Relaxed structures: YSc2AlN4

In YSc2AlN4, every Al atom was replaced by B, Ga or In. Each began in the structure of YSc2AlN4, and the atoms and the lattice relaxed within its symmetry.

YSc2AlN4 (Pmmm), relaxed in r2SCAN (VASP):
{"group": "Pmmm", "cell": {"a": 3.15, "b": 4.624, "c": 6.337}, "sites": [["Al", "1c", 0, 0, 0.5], ["N", "1e", 0, 0.5, 0], ["N", "1g", 0, 0.5, 0.5], ["N", "2s", 0.5, 0, 0.2799], ["Sc", "2t", 0.5, 0.5, 0.2616], ["Y", "1a", 0, 0, 0]]}

YSc2AlN4 (Pmmm), relaxed in optB88-vdW (CP2K):
{"group": "Pmmm", "cell": {"a": 3.155, "b": 4.642, "c": 6.342}, "sites": [["Al", "1c", 0, 0, 0.5], ["N", "1e", 0, 0.5, 0], ["N", "1g", 0, 0.5, 0.5], ["N", "2s", 0.5, 0, 0.2798], ["Sc", "2t", 0.5, 0.5, 0.2615], ["Y", "1a", 0, 0, 0]]}

YSc2BN4 (Pmmm), unstable to distortion according to a learned potential, relaxed in PBEsol (VASP):
{"group": "Pmmm", "cell": {"a": 3.01, "b": 4.684, "c": 6.102}, "sites": [["B", "1c", 0, 0, 0.5], ["N", "1e", 0, 0.5, 0], ["N", "1g", 0, 0.5, 0.5], ["N", "2s", 0.5, 0, 0.2991], ["Sc", "2t", 0.5, 0.5, 0.2643], ["Y", "1a", 0, 0, 0]]}

YSc2GaN4 (Pmmm), relaxed in r2SCAN (VASP):
{"group": "Pmmm", "cell": {"a": 3.194, "b": 4.665, "c": 6.348}, "sites": [["Ga", "1c", 0, 0, 0.5], ["N", "1e", 0, 0.5, 0], ["N", "1g", 0, 0.5, 0.5], ["N", "2s", 0.5, 0, 0.272], ["Sc", "2t", 0.5, 0.5, 0.2609], ["Y", "1a", 0, 0, 0]]}

YSc2InN4 (Pmmm), relaxed in optB88-vdW (CP2K):
{"group": "Pmmm", "cell": {"a": 3.313, "b": 4.719, "c": 6.54}, "sites": [["In", "1c", 0, 0, 0.5], ["N", "1e", 0, 0.5, 0], ["N", "1g", 0, 0.5, 0.5], ["N", "2s", 0.5, 0, 0.2519], ["Sc", "2t", 0.5, 0.5, 0.2551], ["Y", "1a", 0, 0, 0]]}
